Relaxed structures: Mo2O3

A uniaxial stress strained Mo2O3 along [11-20]. Positive strain is tensile. The atoms and the rest of the lattice relaxed, so that the only stress is the imposed one.

Mo2O3 (R-3c), relaxed in r2SCAN (VASP):
{"group": "R-3c", "cell": {"a": 4.651, "c": 16.824}, "sites": [["Mo", "12c", 0, 0, 0.1632], ["O", "18e", 0, 0.3334, 0.75]]}

Mo2O3 (R-3c), relaxed in PBEsol (VASP):
{"group": "R-3c", "cell": {"a": 4.635, "c": 16.66}, "sites": [["Mo", "12c", 0, 0, 0.1634], ["O", "18e", 0, 0.3342, 0.25]]}

Mo2O3 (R-3c), -2% uniaxial strain along [11-20], relaxed in r2SCAN (VASP):
{"group": "C2/c", "cell": {"a": 8.105, "b": 4.557, "c": 6.254, "beta": 115.67}, "sites": [["Mo", "8f", 0.0865, 0.2502, 0.0102], ["O", "4e", 0, 0.4135, 0.25], ["O", "8f", 0.1665, 0.086, 0.7506]]}

Mo2O3 (R-3c), -2% uniaxial strain along [11-20], relaxed in PBEsol (VASP):
{"group": "C2/c", "cell": {"a": 8.085, "b": 4.542, "c": 6.201, "beta": 115.85}, "sites": [["Mo", "8f", 0.0866, 0.2498, 0.0101], ["O", "4e", 0, 0.0871, 0.25], ["O", "8f", 0.1665, 0.4136, 0.7508]]}

Mo2O3 (R-3c), -1% uniaxial strain along [11-20], relaxed in r2SCAN (VASP):
{"group": "C2/c", "cell": {"a": 8.082, "b": 4.604, "c": 6.236, "beta": 115.64}, "sites": [["Mo", "8f", 0.0867, 0.2501, 0.0103], ["O", "4e", 0, 0.4149, 0.25], ["O", "8f", 0.1666, 0.0848, 0.7504]]}

Mo2O3 (R-3c), -1% uniaxial strain along [11-20], relaxed in PBEsol (VASP):
{"group": "C2/c", "cell": {"a": 8.054, "b": 4.588, "c": 6.182, "beta": 115.76}, "sites": [["Mo", "8f", 0.0866, 0.2499, 0.0098], ["O", "4e", 0, 0.0857, 0.25], ["O", "8f", 0.1669, 0.4156, 0.7502]]}

Mo2O3 (R-3c), +1% uniaxial strain along [11-20], relaxed in r2SCAN (VASP):
{"group": "C2/c", "cell": {"a": 8.032, "b": 4.697, "c": 6.199, "beta": 115.56}, "sites": [["Mo", "8f", 0.0869, 0.2499, 0.0105], ["O", "4e", 0, 0.4181, 0.25], ["O", "8f", 0.1668, 0.0819, 0.7498]]}

Mo2O3 (R-3c), +1% uniaxial strain along [11-20], relaxed in PBEsol (VASP):
{"group": "C2/c", "cell": {"a": 8.002, "b": 4.681, "c": 6.147, "beta": 115.7}, "sites": [["Mo", "8f", 0.0867, 0.2499, 0.0099], ["O", "4e", 0, 0.4173, 0.25], ["O", "8f", 0.1672, 0.0814, 0.7498]]}

Mo2O3 (R-3c), +2% uniaxial strain along [11-20], relaxed in r2SCAN (VASP):
{"group": "C2/c", "cell": {"a": 8.011, "b": 4.743, "c": 6.18, "beta": 115.53}, "sites": [["Mo", "8f", 0.0871, 0.2498, 0.0106], ["O", "4e", 0, 0.4194, 0.25], ["O", "8f", 0.167, 0.0805, 0.7495]]}

Mo2O3 (R-3c), +2% uniaxial strain along [11-20], relaxed in PBEsol (VASP):
{"group": "C2/c", "cell": {"a": 7.978, "b": 4.727, "c": 6.126, "beta": 115.66}, "sites": [["Mo", "8f", 0.0867, 0.2498, 0.0097], ["O", "4e", 0, 0.4185, 0.25], ["O", "8f", 0.1676, 0.0796, 0.7494]]}

Mo2O3 (R-3c), +2% uniaxial strain along [11-20], other dimensions held, relaxed in r2SCAN (VASP):
{"group": "C2/c", "cell": {"a": 8.055, "b": 4.743, "c": 6.218, "beta": 115.58}, "sites": [["Mo", "8f", 0.0871, 0.2498, 0.0109], ["O", "4e", 0, 0.4197, 0.25], ["O", "8f", 0.1664, 0.0816, 0.7497]]}

Mo2O3 (R-3c), +2% uniaxial strain along [11-20], other dimensions held, relaxed in PBEsol (VASP):
{"group": "C2/c", "cell": {"a": 8.027, "b": 4.727, "c": 6.165, "beta": 115.72}, "sites": [["Mo", "8f", 0.0869, 0.2499, 0.0103], ["O", "4e", 0, 0.419, 0.25], ["O", "8f", 0.1668, 0.0811, 0.7497]]}
